Trigonal Ru5Ni from first principles

The starting structure is that of Ru (P6_3/mmc), with 1/6 of the Ru replaced by Ni in one ordered arrangement.

How was it computed?
The geometry is from r2SCAN (our DFT code, 500 eV cutoff) under symmetry constraints. Single-point runs followed with the hybrid HSE06 (our DFT code). Values from PBEsol (our DFT code) and the machine-learned potential PET-OMat-S follow a separate relaxation.

Computing times, on virtual CPUs of a shared AMD EPYC server
Method | k-points | One run
r2SCAN (our DFT code) | 10×10×10 | 73 s on 1 CPU
r2SCAN (VASP) | 10×10×10 | not given
PBEsol (our DFT code) | 10×10×10 | 69 s on 1 CPU
r2SCAN (our DFT code, second run) | 10×10×10 | 45 s on 1 CPU
HSE06 (our DFT code) | 10×10×10 | 54 s on 12 CPUs
PET-OMat-S | n/a | under 1 s on 1 CPU
One run is the wall time to compute the 6-atom cell from scratch, at fixed geometry with those k-points, plus any analysis of its bands, orbitals and charges, which differs between methods.

The properties listed below are for a state with no moment on Ni. HSE06 tends to make a metal's bands too wide and its moments too large, so a GGA is often nearer to measurement. The density of states is a broadened average over interpolated bands, and can be 20% or more from the value at the Fermi level itself.

Where are the atoms?
The crystal is trigonal (R32). Its primitive cell in extended XYZ format, in Å:
6
Lattice="2.3076 1.3323 4.2436 -2.3076 1.3323 4.2436 0 -2.6646 4.2436" pbc="T T T"
Ni 0 0 6.365
Ru -1.53 -0.015 4.244
Ru 0.752 1.332 4.244
Ru 0 0 2.124
Ru 0.778 -1.317 4.244
Ru 0 0 10.606

What does the calculation predict?
Formation energy (eV/atom): r2SCAN gives 0.066, PBEsol gives 0.055, PET-OMat-S gives 0.062
Volume per atom (Å³): r2SCAN gives 13.05, PBEsol gives 12.89, PET-OMat-S gives 13.32
Bulk modulus (GPa): PBEsol gives 328, PET-OMat-S gives 280
Density of states at E_F (states/eV per atom): r2SCAN gives 0.95, HSE06 gives 0.73, PBEsol gives 0.96
Shear modulus (GPa): PBEsol gives 166, PET-OMat-S gives 139
Debye temperature from elasticity (K): PBEsol gives 525, PET-OMat-S gives 483
Highest phonon at Γ (cm⁻¹): PBEsol gives 266, PET-OMat-S gives 252

It has no band gap in r2SCAN, and the states at the Fermi level are mainly Ru d. It has none in HSE06 either.

What is known of its stability?
At 0 K, PBEsol finds no imaginary vibration at the zone centre. In r2SCAN it is unstable against its elements.